Relaxed structures from a DFT study of Nb on La's site in La2O3 (P-3m1)

They can include metastable forms and reference structures, such as a clean host or a free molecule. Learned potentials proposed many of the starting structures, and made any amorphous part.

A periodic cell (La23NbO36, charge +3, net moment 1 μB), relaxed in HSE06:
60
Lattice="7.8705 0 -6.1266 -3.9353 6.8161 -6.1266 3.9353 6.8161 6.1266" pbc="T T T"
O 1.943 5.912 -8.416
O 3.929 9.078 -8.434
O 5.89 5.658 -8.283
La 3.832 4.623 -7.698
La 5.872 7.892 -7.545
La 1.96 8.027 -7.418
O 5.812 3.653 -6.255
O 2.063 10.175 -6.174
O 5.857 10.261 -6.168
O 2.126 3.502 -6.087
O -0.021 6.895 -6.074
O 3.936 6.902 -6.137
O 7.809 6.718 -6.023
O 6.444 1.64 -4.69
La 5.954 12.557 -4.698
La 3.893 2.333 -4.601
La -2.013 5.611 -4.649
La 5.956 5.757 -4.561
La 7.896 9.108 -4.581
La 1.996 5.643 -4.535
La -0.005 8.974 -4.514
La 3.964 9.129 -4.528
Nb 8.105 2.415 -4.308
O 0.017 4.558 -3.965
O 3.995 11.401 -3.983
O 7.866 4.29 -3.928
O 4.013 4.584 -3.906
O 1.991 7.934 -3.898
O -2.225 8.019 -3.915
O 5.913 7.988 -3.906
O 7.809 11.369 -3.937
O 9.814 5.67 -2.258
O 1.986 12.471 -2.275
O -0.011 2.245 -2.227
O 3.974 2.266 -2.174
O -0.029 8.951 -2.164
O 6.013 5.723 -2.139
O 3.962 9.15 -2.086
O 7.922 9.119 -2.147
O 2.017 5.596 -2.044
La 0.008 11.322 -1.557
La 3.946 11.445 -1.571
La 1.897 1.066 -1.523
La -0.014 4.516 -1.544
La 4.1 4.598 -1.536
La 2.016 7.933 -1.477
La 9.868 7.913 -1.51
La 5.961 8.006 -1.486
La 7.941 4.529 -1.432
O 0.109 13.284 -0.179
O 3.956 6.799 -0.004
O 1.921 10.274 0.044
O 8.004 6.854 0.056
O 1.33 3.011 0.321
La 1.97 5.717 1.499
La 5.912 5.689 1.493
La 3.926 9.097 1.505
O 3.899 4.45 2.017
O 1.976 7.925 2.132
O 5.931 7.975 2.122

A periodic cell (La23NbO36, charge +2), relaxed in HSE06:
60
Lattice="7.8705 0 -6.1266 -3.9353 6.8161 -6.1266 3.9353 6.8161 6.1266" pbc="T T T"
O 5.905 5.764 -8.393
O 1.928 5.879 -8.389
O 3.992 9.123 -8.386
La 3.936 4.602 -7.654
La 5.906 7.913 -7.551
La 2.007 8.025 -7.52
O 5.703 3.747 -6.236
O 3.949 6.919 -6.161
O 2.061 10.136 -6.151
O 5.9 10.28 -6.158
O 2.107 3.493 -6.075
O -0.036 6.903 -6.052
O 7.807 6.712 -6.036
La -2.005 5.644 -4.673
La 5.978 12.542 -4.659
La 3.966 2.369 -4.648
La 5.931 5.679 -4.609
La 7.888 9.108 -4.588
La 1.954 5.626 -4.524
La 0.032 8.982 -4.542
La 3.959 9.098 -4.546
O 6.444 1.485 -4.403
Nb 8.084 2.405 -4.279
O -0.013 4.539 -3.972
O 3.989 11.385 -3.997
O 7.867 4.287 -3.901
O 3.968 4.598 -3.872
O 1.992 7.913 -3.884
O 5.911 7.964 -3.932
O -2.214 8.077 -3.923
O 7.846 11.359 -3.944
O 9.817 5.68 -2.261
O 1.991 12.484 -2.279
O -0.018 2.236 -2.248
O 3.986 2.275 -2.175
O -0.003 8.981 -2.18
O 7.913 9.088 -2.172
O 6 5.695 -2.122
O 3.963 9.134 -2.102
O 1.973 5.576 -2.011
La 0.015 11.336 -1.557
La 3.959 11.429 -1.576
La 1.909 1.093 -1.543
La -0.125 4.499 -1.496
La 4.068 4.596 -1.521
La 2.01 7.92 -1.473
La 9.865 7.934 -1.507
La 5.957 7.992 -1.514
La 7.949 4.558 -1.407
O 0.098 13.327 -0.188
O 3.953 6.804 -0.016
O 8.029 6.854 0.036
O 1.925 10.274 0.006
O 1.245 2.998 0.302
La 1.954 5.719 1.498
La 5.925 5.702 1.491
La 3.949 9.095 1.489
O 3.899 4.466 2.001
O 1.977 7.926 2.114
O 5.958 7.978 2.107

A periodic cell (La23NbO36, charge +1, net moment 1 μB), relaxed in HSE06:
60
Lattice="7.8705 0 -6.1266 -3.9353 6.8161 -6.1266 3.9353 6.8161 6.1266" pbc="T T T"
O 5.912 5.736 -8.393
O 1.888 5.766 -8.347
O 3.94 9.043 -8.321
La 3.916 4.587 -7.685
La 5.863 7.918 -7.56
La 1.956 7.991 -7.58
O 5.627 3.57 -6.305
O 3.935 6.827 -6.199
O 5.825 10.176 -6.168
O 2.003 3.464 -6.129
O 7.851 6.65 -6.06
O 2.007 10.179 -6.142
O -0.045 6.928 -6.04
O 7.869 0.599 -5.793
La 3.914 2.346 -4.655
La 5.96 5.564 -4.622
La -1.956 5.726 -4.622
La 1.966 5.685 -4.593
La 0.016 9.103 -4.617
La 3.945 9.092 -4.574
La 7.869 9.063 -4.624
La 5.841 12.578 -4.583
Nb 7.882 1.97 -4.307
O 7.923 4.044 -4.102
O 7.832 11.412 -4.109
O 6.07 1.342 -3.969
O -0.034 4.562 -4
O 5.9 7.898 -3.997
O 3.943 4.594 -3.938
O 1.987 7.969 -3.936
O -2.118 8.13 -3.949
O 3.905 11.394 -3.928
O 7.848 9.101 -2.256
O -0.026 2.312 -2.211
O 3.975 2.259 -2.24
O 1.938 5.684 -2.185
O 6.06 5.652 -2.215
O 9.843 5.672 -2.123
O -0.016 9.026 -2.134
O 3.964 9.091 -2.143
O 1.904 12.563 -2.039
La 5.929 7.922 -1.56
La 1.983 1.275 -1.486
La -0.027 4.549 -1.497
La 7.915 4.46 -1.491
La 3.961 4.556 -1.517
La 1.998 7.92 -1.513
La 9.818 8.034 -1.519
La 0.002 11.248 -1.516
La 3.908 11.37 -1.499
O 2.291 3.494 -0.113
O 3.98 6.744 -0.013
O 1.958 10.208 -0.038
O 7.955 6.913 0.086
La 1.965 5.578 1.52
La 3.915 9.094 1.505
La 5.88 5.744 1.575
O 1.958 7.899 2.129
O 3.966 4.528 2.242
O 5.892 7.993 2.169

A periodic cell (La23NbO36), relaxed in HSE06:
60
Lattice="7.8705 0 -6.1266 -3.9353 6.8161 -6.1266 3.9353 6.8161 6.1266" pbc="T T T"
O 5.964 5.72 -8.38
O 1.853 5.735 -8.339
O 3.929 9.147 -8.285
La 3.93 4.618 -7.711
La 5.807 7.927 -7.631
La 2.002 7.98 -7.641
O 5.596 3.604 -6.333
O 3.905 6.848 -6.255
O 5.849 10.158 -6.165
O 1.971 3.45 -6.122
O 1.993 10.2 -6.117
O 7.897 6.628 -6.032
O -0.045 6.917 -6.04
O 7.865 0.482 -5.72
La 3.883 2.356 -4.663
La 5.997 5.527 -4.616
La 1.947 5.69 -4.611
La -1.982 5.751 -4.59
La 7.861 9.027 -4.636
La 0.055 9.116 -4.641
La 3.957 9.097 -4.599
La 5.893 12.594 -4.561
Nb 7.874 1.835 -4.264
O 7.846 11.348 -4.107
O 5.986 1.378 -4.02
O 7.932 4.111 -4.046
O -0.034 4.546 -4.001
O 3.936 4.604 -3.955
O 5.893 7.879 -4.006
O -2.042 8.173 -4.001
O 2.002 7.968 -3.949
O 3.905 11.399 -3.946
O 7.835 9.099 -2.254
O -0.019 2.294 -2.18
O 3.97 2.269 -2.232
O 1.937 5.693 -2.209
O 6.045 5.663 -2.208
O 3.962 9.095 -2.173
O 9.869 5.689 -2.075
O -0.011 9.018 -2.141
O 1.901 12.562 -2.03
La 5.916 7.928 -1.562
La 2.007 1.272 -1.47
La -0.001 4.538 -1.479
La 7.916 4.513 -1.465
La 3.96 4.57 -1.527
La 1.999 7.923 -1.52
La 9.798 8.049 -1.501
La 0.002 11.228 -1.5
La 3.894 11.361 -1.498
O 2.307 3.553 -0.15
O 1.961 10.164 -0.063
O 3.998 6.774 -0.032
O 7.926 6.935 0.065
La 1.938 5.547 1.548
La 3.902 9.086 1.521
La 5.882 5.742 1.579
O 1.957 7.893 2.16
O 5.882 7.99 2.192
O 3.971 4.532 2.254

A periodic cell (La23NbO36, charge -1, net moment 1 μB), relaxed in HSE06:
60
Lattice="7.8705 0 -6.1266 -3.9353 6.8161 -6.1266 3.9353 6.8161 6.1266" pbc="T T T"
O 3.96 6.913 -12.12
O 3.935 9.147 -8.506
O 1.876 5.674 -8.33
O 5.97 5.683 -8.325
La 3.937 4.592 -7.695
La 2.013 7.947 -7.666
La 5.851 7.945 -7.651
O 5.616 3.612 -6.276
O 3.899 6.94 -6.23
O 1.949 3.423 -6.09
O 0.045 6.875 -6.105
O 2.002 10.129 -6.139
O 5.807 10.169 -6.148
La 3.909 2.347 -4.661
La -2.012 5.627 -4.581
La 5.932 5.636 -4.607
La 1.915 5.702 -4.589
La 7.857 8.99 -4.599
La 0.031 9.144 -4.648
La 3.914 9.1 -4.617
La 5.901 12.44 -4.604
Nb 7.88 1.451 -4.297
O 5.96 1.185 -4.107
O -2.001 8.003 -4.058
O 3.896 4.599 -3.958
O 5.864 7.925 -3.956
O 7.849 11.238 -4.019
O -0.009 4.541 -3.94
O 7.929 4.813 -3.943
O 1.959 7.963 -3.923
O 3.897 11.367 -3.934
O 3.997 2.26 -2.255
O 1.927 5.707 -2.157
O -0.043 9.105 -2.189
O 3.92 9.101 -2.152
O 7.849 9.06 -2.173
O 0.011 2.31 -2.138
O 5.923 5.689 -2.146
O 9.915 5.731 -2.057
O 1.966 12.569 -2.092
La 7.901 4.56 -1.601
La 3.937 4.546 -1.532
La 1.932 7.963 -1.513
La 5.883 7.952 -1.519
La 0.033 11.345 -1.493
La 3.911 11.367 -1.497
La 2.006 1.231 -1.443
La -0.004 4.548 -1.419
La 9.852 8.036 -1.434
O 2.325 3.528 -0.113
O -0.025 6.879 -0.051
O 3.98 6.851 0.036
O 1.948 10.223 -0.02
O 7.841 6.858 0.061
La 5.934 5.763 1.541
La 3.944 9.095 1.54
La 2.031 5.678 1.55
O 4.009 4.574 2.235
O 1.989 7.958 2.208
O 5.903 8.001 2.212

A periodic cell (La23NbO36, charge -2), relaxed in HSE06:
60
Lattice="7.8705 0 -6.1266 -3.9353 6.8161 -6.1266 3.9353 6.8161 6.1266" pbc="T T T"
O 5.96 5.732 -8.355
O 1.896 5.766 -8.384
O 3.975 8.793 -7.946
La 3.918 4.574 -7.698
La 6.052 7.995 -7.662
La 1.896 8.002 -7.649
O 5.402 3.497 -6.279
O 1.953 3.469 -6.19
O 6.033 10.234 -6.19
O -0.119 6.91 -6.083
O 3.957 6.575 -5.989
O 7.887 4.044 -5.143
La 4.005 2.315 -4.661
La 5.865 5.578 -4.673
La 3.962 9.044 -4.687
La 7.913 9.087 -4.675
La 5.974 12.599 -4.674
La -1.967 5.745 -4.641
La 1.999 5.672 -4.613
La -0.025 9.154 -4.643
O 5.912 7.923 -4.074
O 3.985 11.349 -4.076
O 6.25 1.367 -3.976
Nb 7.921 2.53 -3.998
O -0.018 4.572 -4.008
O 2.019 7.946 -4.015
O -2.221 8.121 -4.002
O 7.896 11.399 -4.016
O 3.925 4.569 -3.888
O 3.931 2.197 -2.285
O 9.696 5.743 -2.287
O 3.987 9.096 -2.27
O 7.864 9.064 -2.32
O -0.006 2.322 -2.168
O 1.956 5.68 -2.163
O 6.116 5.725 -2.248
O 0.125 9.073 -2.229
O 2.039 12.536 -2.235
La 2.039 7.933 -1.554
La 5.947 7.943 -1.618
La -0.034 11.401 -1.591
La 3.936 11.352 -1.599
La 1.964 1.19 -1.504
La 7.934 4.366 -1.488
La 4.039 4.528 -1.532
La 0.004 4.564 -1.472
La 9.839 7.969 -1.543
O -0.093 13.344 -0.226
O 2.502 3.423 -0.141
O 4.069 6.831 -0.137
O 5.859 3.373 -0.037
O 0.06 6.88 -0.046
O 2.046 10.245 -0.048
O 8.035 7.021 0.112
La 1.959 5.576 1.486
La 5.963 5.749 1.488
La 3.95 9.132 1.485
O 3.994 4.658 2.138
O 2.028 7.929 2.079
O 5.88 7.991 2.138

A periodic cell (La23NbO36, charge -2), relaxed in HSE06:
60
Lattice="7.8705 0 -6.1266 -3.9353 6.8161 -6.1266 3.9353 6.8161 6.1266" pbc="T T T"
O 1.907 5.8 -8.426
O 5.937 5.761 -8.373
O 3.98 8.973 -8.118
La 3.914 4.592 -7.679
La 1.961 7.995 -7.624
La 5.993 7.963 -7.584
O 5.431 3.482 -6.328
O 1.967 3.515 -6.199
O 3.877 6.751 -6.138
O -0.075 6.897 -6.102
O 1.95 10.145 -6.137
O 5.984 10.213 -6.145
O 7.922 3.976 -5.258
La 4.02 2.325 -4.692
La -1.997 5.733 -4.663
La 3.936 9.076 -4.655
La 6.004 12.57 -4.691
La 5.999 5.556 -4.587
La 1.992 5.67 -4.604
La 7.874 9.039 -4.629
La -0.006 9.138 -4.633
Nb 7.94 2.502 -4.068
O 3.98 11.376 -4.072
O 6.27 1.416 -4.033
O -0.019 4.565 -4.017
O 2.001 7.933 -3.97
O 5.857 7.888 -4.038
O -2.21 8.196 -3.974
O 7.89 11.361 -3.983
O 3.943 4.576 -3.925
O 4.006 2.175 -2.331
O 7.828 9.083 -2.286
O 2.049 12.536 -2.26
O -0.002 2.292 -2.184
O 1.947 5.656 -2.152
O 9.878 5.697 -2.173
O 0.051 9.049 -2.202
O 3.965 9.121 -2.238
O 5.981 5.673 -2.103
La 5.917 7.931 -1.607
La 9.804 7.977 -1.571
La 0.043 11.374 -1.562
La 3.958 11.381 -1.601
La 2.008 1.203 -1.526
La -0.032 4.549 -1.5
La 3.987 4.497 -1.533
La 7.945 4.508 -1.482
La 2.007 7.923 -1.531
O 2.517 3.279 -0.193
O 0.008 6.889 -0.075
O 3.996 6.89 -0.1
O 0.062 13.301 -0.103
O 8.048 6.96 0.05
O 2.017 10.262 -0.049
La 1.897 5.607 1.541
La 5.932 5.743 1.483
La 3.944 9.118 1.473
O 3.99 4.612 2.136
O 2.017 7.939 2.106
O 5.907 8.004 2.09

A periodic cell (La23NbO36, charge +3, net moment 1 μB), relaxed in DD-RSH-CAM:
60
Lattice="7.8705 0 -6.1266 -3.9353 6.8161 -6.1266 3.9353 6.8161 6.1266" pbc="T T T"
O 1.941 5.907 -8.416
O 3.938 9.079 -8.429
O 5.892 5.659 -8.295
La 3.829 4.633 -7.707
La 5.872 7.885 -7.553
La 1.957 8.031 -7.425
O 5.804 3.657 -6.254
O 2.066 10.171 -6.179
O 5.854 10.271 -6.165
O 2.141 3.501 -6.082
O -0.018 6.906 -6.073
O 3.94 6.905 -6.143
O 7.804 6.703 -6.02
O 6.459 1.633 -4.666
La 5.953 12.557 -4.697
La 3.888 2.332 -4.596
La -2.014 5.612 -4.646
La 5.963 5.765 -4.553
La 7.898 9.114 -4.575
La 2.001 5.642 -4.532
La 0.001 8.969 -4.503
La 3.966 9.132 -4.527
Nb 8.102 2.41 -4.296
O 0.021 4.558 -3.968
O 3.988 11.401 -3.983
O 7.863 4.278 -3.921
O 4.019 4.588 -3.906
O 1.997 7.933 -3.896
O -2.228 8.027 -3.913
O 5.916 7.993 -3.905
O 7.809 11.37 -3.937
O 9.812 5.669 -2.264
O 1.984 12.474 -2.277
O -0.017 2.245 -2.23
O 3.971 2.271 -2.176
O -0.023 8.943 -2.161
O 6.018 5.731 -2.139
O 7.925 9.125 -2.15
O 3.965 9.153 -2.089
O 2.018 5.594 -2.048
La -0.014 4.519 -1.553
La 0.007 11.321 -1.56
La 3.942 11.448 -1.581
La 1.891 1.067 -1.523
La 4.107 4.604 -1.547
La 2.024 7.931 -1.482
La 9.864 7.906 -1.52
La 5.965 8.014 -1.492
La 7.943 4.525 -1.436
O 0.105 13.269 -0.186
O 3.953 6.797 -0.005
O 1.919 10.274 0.048
O 8.015 6.861 0.055
O 1.29 2.996 0.326
La 1.968 5.714 1.503
La 5.907 5.69 1.498
La 3.922 9.095 1.512
O 3.898 4.447 2.017
O 1.973 7.921 2.132
O 5.927 7.975 2.126

A periodic cell (La23NbO36, charge +2), relaxed in DD-RSH-CAM:
60
Lattice="7.8705 0 -6.1266 -3.9353 6.8161 -6.1266 3.9353 6.8161 6.1266" pbc="T T T"
O 5.907 5.765 -8.401
O 1.924 5.886 -8.395
O 3.987 9.12 -8.391
La 3.938 4.603 -7.659
La 5.9 7.913 -7.56
La 2.002 8.026 -7.512
O 5.683 3.78 -6.237
O 3.952 6.933 -6.164
O 5.892 10.284 -6.163
O 2.12 3.497 -6.07
O 2.063 10.131 -6.149
O 7.803 6.702 -6.029
O -0.033 6.917 -6.05
La -2.009 5.642 -4.67
La 5.977 12.54 -4.658
La 3.966 2.376 -4.645
La 5.934 5.68 -4.606
La 7.888 9.107 -4.58
La 1.952 5.624 -4.51
La 0.036 8.978 -4.526
La 3.961 9.097 -4.541
O 6.466 1.497 -4.434
Nb 8.087 2.407 -4.276
O -0.014 4.537 -3.971
O 3.988 11.383 -3.994
O 7.871 4.281 -3.897
O 3.966 4.601 -3.868
O 1.995 7.911 -3.877
O 5.912 7.969 -3.929
O -2.217 8.085 -3.92
O 7.846 11.354 -3.943
O 9.814 5.681 -2.265
O 1.996 12.487 -2.282
O -0.021 2.233 -2.248
O 3.988 2.279 -2.18
O 0 8.973 -2.177
O 7.915 9.082 -2.172
O 6.003 5.699 -2.124
O 3.964 9.137 -2.103
O 1.972 5.574 -2.007
La 0.016 11.337 -1.56
La 3.963 11.43 -1.586
La 1.909 1.091 -1.549
La -0.132 4.499 -1.499
La 4.075 4.601 -1.529
La 2.015 7.918 -1.474
La 9.865 7.925 -1.512
La 5.954 7.993 -1.523
La 7.95 4.55 -1.415
O 0.101 13.296 -0.19
O 3.954 6.8 -0.015
O 8.039 6.85 0.037
O 1.92 10.274 0.006
O 1.214 2.984 0.304
La 1.957 5.721 1.506
La 5.927 5.702 1.495
La 3.947 9.094 1.498
O 3.9 4.465 2.002
O 1.976 7.925 2.116
O 5.956 7.98 2.107

A periodic cell (La23NbO36, charge +1, net moment 1 μB), relaxed in DD-RSH-CAM:
60
Lattice="7.8705 0 -6.1266 -3.9353 6.8161 -6.1266 3.9353 6.8161 6.1266" pbc="T T T"
O 5.913 5.734 -8.403
O 1.88 5.767 -8.348
O 3.94 9.038 -8.326
La 3.915 4.584 -7.692
La 5.861 7.913 -7.562
La 1.952 7.994 -7.586
O 5.608 3.583 -6.299
O 3.933 6.824 -6.197
O 5.824 10.171 -6.169
O 1.999 3.474 -6.131
O 7.851 6.632 -6.057
O 2.016 10.171 -6.147
O -0.051 6.935 -6.037
O 7.868 0.606 -5.792
La 3.906 2.349 -4.649
La 5.961 5.564 -4.616
La -1.955 5.724 -4.623
La 1.965 5.684 -4.585
La 0.017 9.1 -4.613
La 3.949 9.091 -4.571
La 7.875 9.067 -4.617
La 5.832 12.579 -4.575
Nb 7.882 1.963 -4.309
O 7.927 4.034 -4.086
O 7.83 11.418 -4.11
O 6.073 1.342 -3.964
O -0.036 4.563 -3.999
O 5.905 7.901 -3.997
O 3.941 4.597 -3.936
O 1.993 7.966 -3.934
O -2.124 8.125 -3.944
O 3.902 11.394 -3.927
O 7.854 9.1 -2.259
O -0.03 2.311 -2.216
O 3.97 2.259 -2.245
O 1.935 5.683 -2.186
O 6.068 5.659 -2.215
O 9.85 5.674 -2.124
O -0.014 9.02 -2.136
O 3.963 9.092 -2.145
O 1.896 12.565 -2.039
La 5.934 7.93 -1.571
La 1.978 1.281 -1.487
La -0.033 4.545 -1.508
La 7.923 4.457 -1.503
La 3.965 4.557 -1.522
La 2 7.919 -1.52
La 9.818 8.037 -1.519
La 0.001 11.238 -1.525
La 3.9 11.375 -1.509
O 2.316 3.5 -0.112
O 3.986 6.741 -0.015
O 1.956 10.208 -0.042
O 7.96 6.924 0.094
La 1.975 5.573 1.528
La 3.911 9.095 1.511
La 5.877 5.746 1.586
O 1.96 7.899 2.133
O 3.973 4.524 2.247
O 5.884 7.994 2.172

A periodic cell (La23NbO36), relaxed in DD-RSH-CAM:
60
Lattice="7.8705 0 -6.1266 -3.9353 6.8161 -6.1266 3.9353 6.8161 6.1266" pbc="T T T"
O 5.966 5.719 -8.389
O 1.839 5.741 -8.346
O 3.93 9.114 -8.298
La 3.927 4.615 -7.712
La 5.81 7.921 -7.627
La 1.992 7.984 -7.637
O 5.574 3.622 -6.32
O 3.893 6.853 -6.264
O 5.848 10.151 -6.165
O 1.969 3.459 -6.125
O 1.994 10.188 -6.12
O 7.899 6.603 -6.029
O -0.052 6.928 -6.039
O 7.866 0.454 -5.696
La 3.883 2.359 -4.658
La 6.006 5.524 -4.608
La 1.948 5.683 -4.604
La -1.979 5.752 -4.59
La 7.864 9.035 -4.63
La 0.053 9.114 -4.631
La 3.952 9.101 -4.602
La 5.88 12.601 -4.558
Nb 7.876 1.804 -4.271
O 7.842 11.352 -4.107
O 5.992 1.381 -4.011
O 7.939 4.149 -3.997
O -0.032 4.542 -3.992
O 3.935 4.607 -3.954
O 5.896 7.885 -4.013
O -2.047 8.167 -3.993
O 2.006 7.961 -3.95
O 3.896 11.401 -3.945
O 7.844 9.092 -2.26
O -0.022 2.29 -2.177
O 3.958 2.264 -2.239
O 1.929 5.692 -2.213
O 6.051 5.673 -2.207
O 3.96 9.098 -2.181
O 9.88 5.695 -2.071
O -0.005 9.017 -2.137
O 1.903 12.569 -2.031
La 5.915 7.929 -1.572
La 2.01 1.278 -1.48
La -0.006 4.544 -1.494
La 7.921 4.495 -1.506
La 3.962 4.569 -1.531
La 2.005 7.923 -1.532
La 9.791 8.046 -1.511
La 0.005 11.226 -1.507
La 3.892 11.361 -1.509
O 2.334 3.561 -0.132
O 1.963 10.158 -0.066
O 4.015 6.785 -0.042
O 7.935 6.955 0.071
La 3.901 9.085 1.527
La 1.934 5.544 1.554
La 5.877 5.75 1.581
O 1.957 7.899 2.161
O 5.878 7.996 2.195
O 3.978 4.535 2.263

A periodic cell (La23NbO36, charge -1, net moment 1 μB), relaxed in DD-RSH-CAM:
60
Lattice="7.8705 0 -6.1266 -3.9353 6.8161 -6.1266 3.9353 6.8161 6.1266" pbc="T T T"
O 3.963 6.909 -12.105
O 3.934 9.149 -8.508
O 1.873 5.665 -8.326
O 5.976 5.683 -8.327
La 3.945 4.583 -7.705
La 2.015 7.944 -7.675
La 5.851 7.949 -7.658
O 5.598 3.62 -6.274
O 3.895 6.943 -6.234
O 1.946 3.419 -6.09
O 0.042 6.875 -6.102
O 2.001 10.118 -6.139
O 5.806 10.172 -6.145
La 3.913 2.344 -4.651
La -2.01 5.623 -4.576
La 5.927 5.639 -4.595
La 1.912 5.699 -4.579
La 7.856 8.987 -4.587
La 0.028 9.147 -4.637
La 3.91 9.1 -4.611
La 5.9 12.435 -4.594
Nb 7.878 1.443 -4.292
O 5.968 1.177 -4.106
O -2.011 7.999 -4.057
O 3.893 4.595 -3.956
O 5.862 7.925 -3.962
O 7.851 11.235 -4.021
O -0.008 4.539 -3.934
O 7.93 4.856 -3.932
O 1.957 7.961 -3.928
O 3.896 11.366 -3.935
O 3.996 2.254 -2.255
O 1.924 5.709 -2.158
O -0.044 9.107 -2.192
O 3.919 9.102 -2.158
O 7.851 9.052 -2.174
O 0.011 2.309 -2.129
O 5.921 5.689 -2.142
O 9.921 5.735 -2.057
O 1.965 12.571 -2.095
La 7.904 4.564 -1.617
La 2.004 1.23 -1.45
La 3.935 4.543 -1.541
La 5.881 7.949 -1.534
La 1.932 7.967 -1.53
La 0.033 11.344 -1.511
La 3.905 11.365 -1.506
La -0.005 4.546 -1.434
La 9.854 8.034 -1.438
O 2.345 3.529 -0.118
O -0.024 6.888 -0.057
O 3.984 6.861 0.038
O 1.945 10.226 -0.021
O 7.84 6.863 0.063
La 5.937 5.763 1.55
La 2.038 5.681 1.561
La 3.946 9.098 1.555
O 4.011 4.577 2.232
O 1.993 7.958 2.212
O 5.901 8 2.216

A periodic cell (La23NbO36, charge -2), relaxed in DD-RSH-CAM:
60
Lattice="7.8705 0 -6.1266 -3.9353 6.8161 -6.1266 3.9353 6.8161 6.1266" pbc="T T T"
O 5.962 5.732 -8.355
O 1.893 5.769 -8.388
O 3.976 8.794 -7.949
La 3.918 4.573 -7.698
La 1.9 8.005 -7.656
La 6.051 7.998 -7.671
O 5.393 3.505 -6.274
O 1.947 3.476 -6.19
O 6.035 10.23 -6.193
O -0.129 6.916 -6.081
O 3.954 6.569 -5.986
O 7.888 4.035 -5.144
La 4.009 2.317 -4.661
La 5.857 5.578 -4.673
La 3.96 9.046 -4.68
La 7.909 9.086 -4.669
La 5.977 12.599 -4.672
La -1.969 5.745 -4.636
La 2.001 5.67 -4.603
La -0.026 9.154 -4.644
O 5.908 7.923 -4.073
O 3.984 11.35 -4.076
O 6.26 1.374 -3.972
Nb 7.922 2.532 -3.999
O -0.02 4.571 -4.006
O 2.021 7.943 -4.011
O -2.226 8.121 -3.998
O 7.896 11.397 -4.011
O 3.923 4.571 -3.881
O 3.937 2.196 -2.289
O 6.118 5.727 -2.251
O 9.698 5.747 -2.29
O 3.986 9.097 -2.273
O 7.862 9.063 -2.321
O -0.005 2.322 -2.166
O 1.953 5.679 -2.161
O 0.125 9.068 -2.233
O 2.039 12.538 -2.239
La 2.038 7.933 -1.56
La 5.944 7.941 -1.626
La 9.835 7.967 -1.55
La -0.035 11.4 -1.595
La 3.936 11.352 -1.607
La 1.971 1.192 -1.514
La 7.938 4.364 -1.492
La 4.038 4.527 -1.531
La 0.001 4.565 -1.473
O -0.099 13.326 -0.224
O 2.512 3.423 -0.14
O 4.077 6.831 -0.14
O 5.861 3.366 -0.039
O 0.06 6.881 -0.044
O 2.049 10.241 -0.048
O 8.047 7.032 0.119
La 1.961 5.573 1.489
La 5.96 5.751 1.494
La 3.949 9.133 1.493
O 3.996 4.66 2.138
O 2.027 7.931 2.081
O 5.881 7.993 2.139

A periodic cell (La23NbO36, net moment 2 μB), relaxed in DD-RSH-CAM:
60
Lattice="7.8705 0 -6.1266 -3.9353 6.8161 -6.1266 3.9353 6.8161 6.1266" pbc="T T T"
O 5.914 5.727 -8.375
O 1.906 5.746 -8.345
O 3.935 9.056 -8.296
La 3.922 4.567 -7.68
La 5.859 7.942 -7.62
La 1.954 7.989 -7.633
O 5.617 3.576 -6.277
O 3.932 6.818 -6.181
O 5.846 10.181 -6.17
O 1.968 3.465 -6.136
O 7.888 6.67 -6.055
O -0.008 6.9 -6.063
O 2.009 10.213 -6.15
O 7.851 0.404 -5.857
La 3.912 2.326 -4.622
La 5.945 5.582 -4.63
La -1.973 5.743 -4.616
La 1.958 5.694 -4.599
La 0.006 9.102 -4.615
La 3.954 9.098 -4.591
La 7.887 9.056 -4.61
La 5.871 12.576 -4.589
Nb 7.871 2.027 -4.366
O 7.915 4.144 -4.087
O 7.848 11.387 -4.068
O 5.984 1.264 -3.996
O -0.029 4.564 -3.978
O 5.91 7.915 -3.996
O -2.054 8.063 -3.978
O 3.931 4.584 -3.942
O 1.99 7.978 -3.94
O 3.906 11.391 -3.931
O -0.025 2.322 -2.182
O 3.947 2.265 -2.215
O 1.936 5.697 -2.192
O 6.038 5.664 -2.234
O 3.964 9.095 -2.164
O 7.864 9.082 -2.236
O 9.842 5.681 -2.12
O -0.004 9.048 -2.141
O 1.917 12.558 -2.049
La 5.933 7.925 -1.56
La 7.901 4.469 -1.514
La -0.02 4.562 -1.496
La 3.958 4.564 -1.523
La 2.002 7.937 -1.52
La 9.843 8.024 -1.474
La 0.001 11.275 -1.513
La 3.918 11.376 -1.511
La 1.953 1.255 -1.446
O 2.301 3.532 -0.101
O 3.994 6.765 -0.024
O 1.969 10.18 -0.047
O 7.87 6.895 0.067
La 1.969 5.591 1.533
La 3.918 9.104 1.529
La 5.89 5.742 1.576
O 1.978 7.912 2.164
O 5.877 7.99 2.204
O 3.967 4.535 2.251
